Relaxed structures: LaOF

The crystal structure of LaOF was changed from R-3m to F-43m or P4/nmm. The composition was held, and the atoms and the lattice relaxed within each structure's symmetry.

LaOF (R-3m), relaxed in BLYP (SIESTA):
{"group": "R-3m", "cell": {"a": 4.118, "c": 20.631}, "sites": [["F", "6c", 0, 0, 0.1292], ["La", "6c", 0, 0, 0.2584], ["O", "6c", 0, 0, 0.377]]}

LaOF (F-43m), relaxed in PBEsol (VASP):
{"group": "F-43m", "cell": {"a": 5.69}, "sites": [["F", "4c", 0.25, 0.25, 0.25], ["La", "4a", 0, 0, 0], ["O", "4d", 0.25, 0.25, 0.75]]}

LaOF (P4/nmm), relaxed in BLYP (SIESTA):
{"group": "P4/nmm", "origin": 2, "cell": {"a": 4.151, "c": 5.94}, "sites": [["F", "2a", 0.25, 0.75, 0], ["La", "2c", 0.25, 0.25, 0.2855], ["O", "2b", 0.25, 0.75, 0.5]]}
